Relaxed structures: Au2Al

Biaxial strain was applied to Au2Al in the (001) plane. Positive strain is tensile. The atoms and the rest of the lattice relaxed, so that the only stress is the imposed one.

Au2Al (I4/mmm), relaxed in SOGGA (VASP):
{"group": "I4/mmm", "cell": {"a": 3.315, "c": 8.699}, "sites": [["Al", "2a", 0, 0, 0], ["Au", "4e", 0, 0, 0.3428]]}

Au2Al (I4/mmm), relaxed in PBEsol+SOC (our DFT code):
{"group": "I4/mmm", "cell": {"a": 3.329, "c": 8.679}, "sites": [["Al", "2a", 0, 0, 0], ["Au", "4e", 0, 0, 0.3428]]}

Au2Al (I4/mmm), relaxed in HSE12 (our DFT code):
{"group": "I4/mmm", "cell": {"a": 3.324, "c": 8.889}, "sites": [["Al", "2a", 0, 0, 0], ["Au", "4e", 0, 0, 0.3444]]}

Au2Al (I4/mmm), -1% biaxial strain in the (001) plane, relaxed in r2SCAN (our DFT code):
{"group": "I4/mmm", "cell": {"a": 3.311, "c": 8.899}, "sites": [["Al", "2a", 0, 0, 0], ["Au", "4e", 0, 0, 0.3448]]}

Au2Al (I4/mmm), -1% biaxial strain in the (001) plane, relaxed in PBEsol (VASP):
{"group": "I4/mmm", "cell": {"a": 3.297, "c": 8.831}, "sites": [["Al", "2a", 0, 0, 0], ["Au", "4e", 0, 0, 0.3442]]}

Au2Al (I4/mmm), -1% biaxial strain in the (001) plane, relaxed in SOGGA (VASP):
{"group": "I4/mmm", "cell": {"a": 3.282, "c": 8.803}, "sites": [["Al", "2a", 0, 0, 0], ["Au", "4e", 0, 0, 0.3438]]}

Au2Al (I4/mmm), -1% biaxial strain in the (001) plane, relaxed in PBEsol+SOC (our DFT code):
{"group": "I4/mmm", "cell": {"a": 3.296, "c": 8.787}, "sites": [["Al", "2a", 0, 0, 0], ["Au", "4e", 0, 0, 0.344]]}

Au2Al (I4/mmm), -1% biaxial strain in the (001) plane, relaxed in HSE06 (our DFT code):
{"group": "I4/mmm", "cell": {"a": 3.296, "c": 8.985}, "sites": [["Al", "2a", 0, 0, 0], ["Au", "4e", 0, 0, 0.3453]]}

Au2Al (I4/mmm), -1% biaxial strain in the (001) plane, relaxed in HSE12 (our DFT code):
{"group": "I4/mmm", "cell": {"a": 3.29, "c": 8.99}, "sites": [["Al", "2a", 0, 0, 0], ["Au", "4e", 0, 0, 0.3453]]}

Au2Al (I4/mmm), -1% biaxial strain in the (001) plane, relaxed in LDA (SIESTA):
{"group": "I4/mmm", "cell": {"a": 3.267, "c": 8.847}, "sites": [["Al", "2a", 0, 0, 0], ["Au", "4e", 0, 0, 0.3437]]}

Au2Al (I4/mmm), -0.5% biaxial strain in the (001) plane, relaxed in r2SCAN (our DFT code):
{"group": "I4/mmm", "cell": {"a": 3.328, "c": 8.844}, "sites": [["Al", "2a", 0, 0, 0], ["Au", "4e", 0, 0, 0.3443]]}

Au2Al (I4/mmm), -0.5% biaxial strain in the (001) plane, relaxed in PBEsol (VASP):
{"group": "I4/mmm", "cell": {"a": 3.313, "c": 8.776}, "sites": [["Al", "2a", 0, 0, 0], ["Au", "4e", 0, 0, 0.3436]]}

Au2Al (I4/mmm), -0.5% biaxial strain in the (001) plane, relaxed in SOGGA (VASP):
{"group": "I4/mmm", "cell": {"a": 3.298, "c": 8.749}, "sites": [["Al", "2a", 0, 0, 0], ["Au", "4e", 0, 0, 0.3433]]}

Au2Al (I4/mmm), -0.5% biaxial strain in the (001) plane, relaxed in PBEsol+SOC (our DFT code):
{"group": "I4/mmm", "cell": {"a": 3.312, "c": 8.732}, "sites": [["Al", "2a", 0, 0, 0], ["Au", "4e", 0, 0, 0.3434]]}

Au2Al (I4/mmm), -0.5% biaxial strain in the (001) plane, relaxed in HSE06 (our DFT code):
{"group": "I4/mmm", "cell": {"a": 3.312, "c": 8.934}, "sites": [["Al", "2a", 0, 0, 0], ["Au", "4e", 0, 0, 0.3448]]}

Au2Al (I4/mmm), -0.5% biaxial strain in the (001) plane, relaxed in HSE12 (our DFT code):
{"group": "I4/mmm", "cell": {"a": 3.307, "c": 8.939}, "sites": [["Al", "2a", 0, 0, 0], ["Au", "4e", 0, 0, 0.3449]]}

Au2Al (I4/mmm), -0.5% biaxial strain in the (001) plane, relaxed in LDA (SIESTA):
{"group": "I4/mmm", "cell": {"a": 3.284, "c": 8.789}, "sites": [["Al", "2a", 0, 0, 0], ["Au", "4e", 0, 0, 0.3431]]}

Au2Al (I4/mmm), +0.5% biaxial strain in the (001) plane, relaxed in r2SCAN (our DFT code):
{"group": "I4/mmm", "cell": {"a": 3.361, "c": 8.739}, "sites": [["Al", "2a", 0, 0, 0], ["Au", "4e", 0, 0, 0.3432]]}

Au2Al (I4/mmm), +0.5% biaxial strain in the (001) plane, relaxed in PBEsol (VASP):
{"group": "I4/mmm", "cell": {"a": 3.347, "c": 8.672}, "sites": [["Al", "2a", 0, 0, 0], ["Au", "4e", 0, 0, 0.3425]]}

Au2Al (I4/mmm), +0.5% biaxial strain in the (001) plane, relaxed in SOGGA (VASP):
{"group": "I4/mmm", "cell": {"a": 3.331, "c": 8.648}, "sites": [["Al", "2a", 0, 0, 0], ["Au", "4e", 0, 0, 0.3422]]}

Au2Al (I4/mmm), +0.5% biaxial strain in the (001) plane, relaxed in PBEsol+SOC (our DFT code):
{"group": "I4/mmm", "cell": {"a": 3.346, "c": 8.627}, "sites": [["Al", "2a", 0, 0, 0], ["Au", "4e", 0, 0, 0.3422]]}

Au2Al (I4/mmm), +0.5% biaxial strain in the (001) plane, relaxed in HSE06 (our DFT code):
{"group": "I4/mmm", "cell": {"a": 3.345, "c": 8.837}, "sites": [["Al", "2a", 0, 0, 0], ["Au", "4e", 0, 0, 0.3438]]}

Au2Al (I4/mmm), +0.5% biaxial strain in the (001) plane, relaxed in HSE12 (our DFT code):
{"group": "I4/mmm", "cell": {"a": 3.34, "c": 8.843}, "sites": [["Al", "2a", 0, 0, 0], ["Au", "4e", 0, 0, 0.3439]]}

Au2Al (I4/mmm), +0.5% biaxial strain in the (001) plane, relaxed in LDA (SIESTA):
{"group": "I4/mmm", "cell": {"a": 3.317, "c": 8.687}, "sites": [["Al", "2a", 0, 0, 0], ["Au", "4e", 0, 0, 0.342]]}

Au2Al (I4/mmm), +1% biaxial strain in the (001) plane, relaxed in r2SCAN (our DFT code):
{"group": "I4/mmm", "cell": {"a": 3.378, "c": 8.688}, "sites": [["Al", "2a", 0, 0, 0], ["Au", "4e", 0, 0, 0.3426]]}

Au2Al (I4/mmm), +1% biaxial strain in the (001) plane, relaxed in PBEsol (VASP):
{"group": "I4/mmm", "cell": {"a": 3.363, "c": 8.622}, "sites": [["Al", "2a", 0, 0, 0], ["Au", "4e", 0, 0, 0.3419]]}

Au2Al (I4/mmm), +1% biaxial strain in the (001) plane, relaxed in SOGGA (VASP):
{"group": "I4/mmm", "cell": {"a": 3.348, "c": 8.598}, "sites": [["Al", "2a", 0, 0, 0], ["Au", "4e", 0, 0, 0.3416]]}

Au2Al (I4/mmm), +1% biaxial strain in the (001) plane, relaxed in PBEsol+SOC (our DFT code):
{"group": "I4/mmm", "cell": {"a": 3.362, "c": 8.578}, "sites": [["Al", "2a", 0, 0, 0], ["Au", "4e", 0, 0, 0.3416]]}

Au2Al (I4/mmm), +1% biaxial strain in the (001) plane, relaxed in HSE06 (our DFT code):
{"group": "I4/mmm", "cell": {"a": 3.362, "c": 8.789}, "sites": [["Al", "2a", 0, 0, 0], ["Au", "4e", 0, 0, 0.3433]]}

Au2Al (I4/mmm), +1% biaxial strain in the (001) plane, relaxed in HSE12 (our DFT code):
{"group": "I4/mmm", "cell": {"a": 3.357, "c": 8.797}, "sites": [["Al", "2a", 0, 0, 0], ["Au", "4e", 0, 0, 0.3434]]}

Au2Al (I4/mmm), +1% biaxial strain in the (001) plane, relaxed in LDA (SIESTA):
{"group": "I4/mmm", "cell": {"a": 3.333, "c": 8.64}, "sites": [["Al", "2a", 0, 0, 0], ["Au", "4e", 0, 0, 0.3415]]}

Au2Al (I4/mmm), +1% biaxial strain in the (001) plane, other dimensions held, relaxed in r2SCAN (our DFT code):
{"group": "I4/mmm", "cell": {"a": 3.378, "c": 8.791}, "sites": [["Al", "2a", 0, 0, 0], ["Au", "4e", 0, 0, 0.3434]]}

Au2Al (I4/mmm), +1% biaxial strain in the (001) plane, other dimensions held, relaxed in PBEsol (VASP):
{"group": "I4/mmm", "cell": {"a": 3.363, "c": 8.724}, "sites": [["Al", "2a", 0, 0, 0], ["Au", "4e", 0, 0, 0.3427]]}

Au2Al (I4/mmm), +1% biaxial strain in the (001) plane, other dimensions held, relaxed in SOGGA (VASP):
{"group": "I4/mmm", "cell": {"a": 3.348, "c": 8.698}, "sites": [["Al", "2a", 0, 0, 0], ["Au", "4e", 0, 0, 0.3424]]}

Au2Al (I4/mmm), +1% biaxial strain in the (001) plane, other dimensions held, relaxed in PBEsol+SOC (our DFT code):
{"group": "I4/mmm", "cell": {"a": 3.362, "c": 8.679}, "sites": [["Al", "2a", 0, 0, 0], ["Au", "4e", 0, 0, 0.3424]]}

Au2Al (I4/mmm), +1% biaxial strain in the (001) plane, other dimensions held, relaxed in HSE06 (our DFT code):
{"group": "I4/mmm", "cell": {"a": 3.362, "c": 8.885}, "sites": [["Al", "2a", 0, 0, 0], ["Au", "4e", 0, 0, 0.344]]}

Au2Al (I4/mmm), +1% biaxial strain in the (001) plane, other dimensions held, relaxed in HSE12 (our DFT code):
{"group": "I4/mmm", "cell": {"a": 3.357, "c": 8.89}, "sites": [["Al", "2a", 0, 0, 0], ["Au", "4e", 0, 0, 0.3441]]}

Au2Al (I4/mmm), +1% biaxial strain in the (001) plane, other dimensions held, relaxed in LDA (SIESTA):
{"group": "I4/mmm", "cell": {"a": 3.333, "c": 8.735}, "sites": [["Al", "2a", 0, 0, 0], ["Au", "4e", 0, 0, 0.3422]]}
